Relaxed structures: CoPtCu6

Biaxial strain was applied to CoPtCu6 in the (0001) plane. Positive strain is tensile. The atoms and the rest of the lattice relaxed, so that the only stress is the imposed one.

CoPtCu6 (P-6m2), spin-polarized, relaxed in PBE (VASP):
{"group": "P-6m2", "cell": {"a": 5.213, "c": 4.237}, "sites": [["Co", "1e", "2/3", "1/3", 0], ["Cu", "3j", 0.1631, 0.3261, 0], ["Cu", "3k", 0.3359, 0.168, 0.5], ["Pt", "1d", "1/3", "2/3", 0.5]]}

CoPtCu6 (P-6m2), -1.5% biaxial strain in the (0001) plane, spin-polarized, relaxed in PBE (VASP):
{"group": "P-6m2", "cell": {"a": 5.135, "c": 4.286}, "sites": [["Co", "1e", "2/3", "1/3", 0], ["Cu", "3j", 0.1636, 0.3273, 0], ["Cu", "3k", 0.3353, 0.1677, 0.5], ["Pt", "1d", "1/3", "2/3", 0.5]]}

CoPtCu6 (P-6m2), -0.75% biaxial strain in the (0001) plane, spin-polarized, relaxed in PBE (VASP):
{"group": "P-6m2", "cell": {"a": 5.174, "c": 4.261}, "sites": [["Co", "1e", "2/3", "1/3", 0], ["Cu", "3j", 0.1634, 0.3268, 0], ["Cu", "3k", 0.3356, 0.1678, 0.5], ["Pt", "1d", "1/3", "2/3", 0.5]]}

CoPtCu6 (P-6m2), +0.75% biaxial strain in the (0001) plane, spin-polarized, relaxed in PBE (VASP):
{"group": "P-6m2", "cell": {"a": 5.252, "c": 4.213}, "sites": [["Co", "1e", "2/3", "1/3", 0], ["Cu", "3j", 0.1628, 0.3255, 0], ["Cu", "3k", 0.3363, 0.1681, 0.5], ["Pt", "1d", "1/3", "2/3", 0.5]]}

CoPtCu6 (P-6m2), +1.5% biaxial strain in the (0001) plane, spin-polarized, relaxed in PBE (VASP):
{"group": "P-6m2", "cell": {"a": 5.291, "c": 4.189}, "sites": [["Co", "1e", "2/3", "1/3", 0], ["Cu", "3j", 0.1625, 0.3249, 0], ["Cu", "3k", 0.3367, 0.1683, 0.5], ["Pt", "1d", "1/3", "2/3", 0.5]]}

CoPtCu6 (P-6m2), +1.5% biaxial strain in the (0001) plane, other dimensions held, spin-polarized, relaxed in PBE (VASP):
{"group": "P-6m2", "cell": {"a": 5.291, "c": 4.237}, "sites": [["Co", "1e", "2/3", "1/3", 0], ["Cu", "3j", 0.163, 0.326, 0], ["Cu", "3k", 0.3364, 0.1682, 0.5], ["Pt", "1d", "1/3", "2/3", 0.5]]}
